Relaxed structures: AuCu2

Films of AuCu2 with (001) faces were cut to different thicknesses. Each has the bulk's composition, and bare surfaces. The in-plane lattice was held at the bulk's, and all atoms relaxed.

AuCu2 (I41/amd), relaxed in r2SCAN:
{"group": "I4_1/amd", "origin": 2, "cell": {"a": 3.763, "c": 23.001}, "sites": [["Au", "8e", 0, 0.25, 0.7953], ["Cu", "8e", 0, 0.25, 0.1246], ["Cu", "8e", 0, 0.25, 0.2938]]}

AuCu2 (I41/amd), relaxed in PBEsol:
{"group": "I4_1/amd", "origin": 2, "cell": {"a": 3.739, "c": 22.859}, "sites": [["Au", "8e", 0, 0.25, 0.7952], ["Cu", "8e", 0, 0.25, 0.1246], ["Cu", "8e", 0, 0.25, 0.2935]]}

AuCu2 (I41/amd), relaxed in r2SCAN+rVV10+SOC:
{"group": "I4_1/amd", "origin": 2, "cell": {"a": 3.737, "c": 22.881}, "sites": [["Au", "8e", 0, 0.25, 0.7952], ["Cu", "8e", 0, 0.25, 0.1246], ["Cu", "8e", 0, 0.25, 0.2935]]}

The (001) surface of AuCu2 (I41/amd), 5.7 Å film, relaxed in r2SCAN:
6
Lattice="3.7624 0 0 0 3.7624 0 0 0 16.7466" pbc="T T F"
Au 1.881 0 6.52
Cu 0 1.881 6.652
Cu 0 0 8.373
Cu 1.881 1.881 8.373
Cu 0 1.881 10.095
Au 1.881 0 10.226

The (001) surface of AuCu2 (I41/amd), 5.7 Å film, relaxed in PBEsol:
6
Lattice="3.7388 0 0 0 3.7388 0 0 0 16.7466" pbc="T T F"
Au 1.869 0 6.53
Cu 0 1.869 6.65
Cu 0 0 8.373
Cu 1.869 1.869 8.373
Cu 0 1.869 10.097
Au 1.869 0 10.216

The (001) surface of AuCu2 (I41/amd), 5.7 Å film, relaxed in r2SCAN+rVV10+SOC:
6
Lattice="3.7365 0 0 0 3.7365 0 0 0 16.7466" pbc="T T F"
Au 1.868 0 6.53
Cu 0 1.868 6.634
Cu 0 0 8.373
Cu 1.868 1.868 8.373
Cu 0 1.868 10.112
Au 1.868 0 10.217

The (001) surface of AuCu2 (I41/amd), 11.5 Å film, relaxed in r2SCAN:
12
Lattice="3.7624 0 0 0 3.7624 0 0 0 22.4939" pbc="T T F"
Au 1.881 0 6.514
Cu 0 1.881 6.646
Cu 0 0 8.362
Cu 1.881 1.881 8.359
Au 1.881 0 10.209
Cu 0 1.881 10.209
Au 0 0 12.285
Cu 1.881 1.881 12.284
Cu 1.881 0 14.132
Cu 0 1.881 14.135
Cu 1.881 1.881 15.847
Au 0 0 15.98

The (001) surface of AuCu2 (I41/amd), 11.5 Å film, relaxed in PBEsol:
12
Lattice="3.7388 0 0 0 3.7388 0 0 0 22.4939" pbc="T T F"
Au 1.869 0 6.546
Cu 0 1.869 6.665
Cu 0 0 8.383
Cu 1.869 1.869 8.379
Au 1.869 0 10.218
Cu 0 1.869 10.229
Au 0 0 12.275
Cu 1.869 1.869 12.264
Cu 1.869 0 14.111
Cu 0 1.869 14.115
Cu 1.869 1.869 15.829
Au 0 0 15.947

The (001) surface of AuCu2 (I41/amd), 11.5 Å film, relaxed in r2SCAN+rVV10+SOC:
12
Lattice="3.7365 0 0 0 3.7365 0 0 0 22.4939" pbc="T T F"
Au 1.868 0 6.544
Cu 0 1.868 6.646
Cu 0 0 8.378
Cu 1.868 1.868 8.375
Au 1.868 0 10.216
Cu 0 1.868 10.226
Au 0 0 12.278
Cu 1.868 1.868 12.267
Cu 1.868 0 14.116
Cu 0 1.868 14.119
Cu 1.868 1.868 15.847
Au 0 0 15.95

The (001) surface of AuCu2 (I41/amd), 17.2 Å film, relaxed in r2SCAN:
18
Lattice="3.7624 0 0 0 3.7624 0 0 0 28.2411" pbc="T T F"
Au 1.881 0 6.496
Cu 0 1.881 6.635
Cu 1.881 1.881 8.349
Cu 0 0 8.355
Au 1.881 0 10.203
Cu 0 1.881 10.199
Au 0 0 12.285
Cu 1.881 1.881 12.26
Cu 1.881 0 14.118
Cu 0 1.881 14.123
Au 0 0 15.956
Cu 1.881 1.881 15.981
Cu 1.881 0 18.042
Au 0 1.881 18.038
Cu 0 0 19.886
Cu 1.881 1.881 19.893
Cu 1.881 0 21.606
Au 0 1.881 21.745

The (001) surface of AuCu2 (I41/amd), 17.2 Å film, relaxed in PBEsol:
18
Lattice="3.7388 0 0 0 3.7388 0 0 0 28.2411" pbc="T T F"
Au 1.869 0 6.552
Cu 0 1.869 6.674
Cu 0 0 8.396
Cu 1.869 1.869 8.388
Au 1.869 0 10.232
Cu 0 1.869 10.24
Au 0 0 12.294
Cu 1.869 1.869 12.263
Cu 1.869 0 14.116
Cu 0 1.869 14.125
Au 0 0 15.948
Cu 1.869 1.869 15.978
Cu 1.869 0 18.001
Au 0 1.869 18.009
Cu 0 0 19.845
Cu 1.869 1.869 19.853
Cu 1.869 0 21.567
Au 0 1.869 21.689

The (001) surface of AuCu2 (I41/amd), 17.2 Å film, relaxed in r2SCAN+rVV10+SOC:
18
Lattice="3.7365 0 0 0 3.7365 0 0 0 28.2411" pbc="T T F"
Au 1.868 0 6.546
Cu 0 1.868 6.65
Cu 0 0 8.388
Cu 1.868 1.868 8.38
Au 1.868 0 10.226
Cu 0 1.868 10.236
Au 0 0 12.293
Cu 1.868 1.868 12.263
Cu 1.868 0 14.116
Cu 0 1.868 14.125
Au 0 0 15.948
Cu 1.868 1.868 15.978
Cu 1.868 0 18.005
Au 0 1.868 18.016
Cu 0 0 19.853
Cu 1.868 1.868 19.861
Cu 1.868 0 21.591
Au 0 1.868 21.695

The (001) surface of AuCu2 (I41/amd), 23.0 Å film, relaxed in r2SCAN:
24
Lattice="3.7624 0 0 0 3.7624 0 0 0 33.9883" pbc="T T F"
Au 1.881 0 6.53
Cu 0 1.881 6.663
Cu 0 0 8.375
Cu 1.881 1.881 8.37
Au 1.881 0 10.219
Cu 0 1.881 10.226
Au 0 0 12.291
Cu 1.881 1.881 12.266
Cu 1.881 0 14.119
Cu 0 1.881 14.131
Au 0 0 15.952
Cu 1.881 1.881 15.979
Cu 1.881 0 18.009
Au 0 1.881 18.036
Cu 0 0 19.858
Cu 1.881 1.881 19.87
Cu 1.881 0 21.723
Au 0 1.881 21.697
Cu 0 0 23.763
Au 1.881 1.881 23.77
Cu 1.881 0 25.618
Cu 0 1.881 25.613
Cu 0 0 27.326
Au 1.881 1.881 27.458

The (001) surface of AuCu2 (I41/amd), 23.0 Å film, relaxed in PBEsol:
24
Lattice="3.7388 0 0 0 3.7388 0 0 0 33.9883" pbc="T T F"
Au 1.869 0 6.602
Cu 0 1.869 6.722
Cu 0 0 8.434
Cu 1.869 1.869 8.429
Au 1.869 0 10.266
Cu 0 1.869 10.283
Au 0 0 12.319
Cu 1.869 1.869 12.29
Cu 1.869 0 14.136
Cu 0 1.869 14.15
Au 0 0 15.962
Cu 1.869 1.869 15.995
Cu 1.869 0 17.994
Au 0 1.869 18.026
Cu 0 0 19.838
Cu 1.869 1.869 19.852
Cu 1.869 0 21.698
Au 0 1.869 21.669
Cu 0 0 23.705
Au 1.869 1.869 23.722
Cu 1.869 0 25.559
Cu 0 1.869 25.554
Cu 0 0 27.266
Au 1.869 1.869 27.386

The (001) surface of AuCu2 (I41/amd), 23.0 Å film, relaxed in r2SCAN+rVV10+SOC:
24
Lattice="3.7365 0 0 0 3.7365 0 0 0 33.9883" pbc="T T F"
Au 1.868 0 6.587
Cu 0 1.868 6.691
Cu 0 0 8.42
Cu 1.868 1.868 8.414
Au 1.868 0 10.254
Cu 0 1.868 10.272
Au 0 0 12.314
Cu 1.868 1.868 12.285
Cu 1.868 0 14.132
Cu 0 1.868 14.147
Au 0 0 15.96
Cu 1.868 1.868 15.993
Cu 1.868 0 17.996
Au 0 1.868 18.028
Cu 0 0 19.842
Cu 1.868 1.868 19.856
Cu 1.868 0 21.703
Au 0 1.868 21.674
Cu 0 0 23.716
Au 1.868 1.868 23.734
Cu 1.868 0 25.574
Cu 0 1.868 25.568
Cu 0 0 27.297
Au 1.868 1.868 27.401
